Relaxed structures: WMo3O12

In WMo3O12, every Mo atom was replaced by Cr or Re. Each began in the structure of WMo3O12, and the atoms and the lattice relaxed within its symmetry.

WCr3O12 (Pm), held on the lattice of WMo3O12, relaxed in rVV10 (doubtful):
{"group": "Pm", "cell": {"a": 3.907, "b": 3.731, "c": 14.155, "beta": 90.08}, "sites": [["Cr", "1a", 0.5913, 0, 0.601], ["Cr", "1a", 0.8968, 0, 0.087], ["Cr", "1b", 0.1021, 0.5, 0.9108], ["O", "1a", 0.0113, 0, 0.9415], ["O", "1a", 0.4896, 0, 0.0776], ["O", "1a", 0.4944, 0, 0.4415], ["O", "1a", 0.5322, 0, 0.711], ["O", "1a", 0.9744, 0, 0.1967], ["O", "1a", 0.9995, 0, 0.5865], ["O", "1b", 0.0226, 0.5, 0.8006], ["O", "1b", 0.4725, 0.5, 0.282], ["O", "1b", 0.5006, 0.5, 0.5687], ["O", "1b", 0.5091, 0.5, 0.9194], ["O", "1b", 0.9766, 0.5, 0.4174], ["O", "1b", 0.9878, 0.5, 0.0551], ["W", "1b", 0.4391, 0.5, 0.403]]}
